Ga4AlP4As (R3m)

The starting structure is that of GaP (F-43m), with 1/5 of the P replaced by As and 1/5 of the Ga replaced by Al in one ordered arrangement.

Structure relaxed by PBEsol in the program VASP. Relaxed separately: the machine-learned potential SevenNet-l3i5.

Computing times, on virtual CPUs of a shared server
Method | k-points | One run
PBEsol (VASP) | 8×8×8 | 5.2 min on 1 CPU
SevenNet-l3i5 | n/a | under 1 s on 1 CPU
One run is the wall time to compute the 10-atom cell from scratch, at fixed geometry with those k-points, plus any analysis of its bands, orbitals and charges, which differs between methods.

The formation energy's elemental references include orthorhombic P. The hardness isn't simulated, but is estimated as 0.151 times the shear modulus, by Teter's empirical rule. In tests on known covalent crystals, that was typically within 20% of the measured hardness, and at times 50% off. It leaves out the hardening of real samples by alloying, dopants and other defects.

Trigonal, R3m (No. 160, hexagonal axes), with a = 3.881 Å, c = 47.515 Å
Al 3a (0, 0, 0.0007)
P 3a (0, 0, 0.0506), 3a (0, 0, 0.4497), 3a (0, 0, 0.8488), 3a (0, 0, 0.6511)
Ga 3a (0, 0, 0.4002), 3a (0, 0, 0.7992), 3a (0, 0, 0.1983), 3a (0, 0, 0.6015)
As 3a (0, 0, 0.2497)

Al has 4 P at 2.37 Å.

At 0 K, PBEsol finds no imaginary vibration at the zone centre.

Property | PBEsol | SevenNet-l3i5
Band gap (eV) | 1.21 | n/a
Formation energy (eV/atom) | −0.414 | −0.449
Volume per atom (Å³) | 20.66 | 21.31
Bulk modulus (GPa) | 82 | 71
Vickers hardness estimate (GPa) | 7.5 | 5.7
Harmonic-mean electron mass (m_e) | 0.373 | n/a
Harmonic-mean hole mass (m_e) | 0.22 | n/a
Shear modulus (GPa) | 50 | 38
Debye temperature from elasticity (K) | 421 | 370
Highest TO phonon at Γ (cm⁻¹) | 445 | 407

In PBEsol the gap is indirect; the conduction edge is mainly Ga p and P s.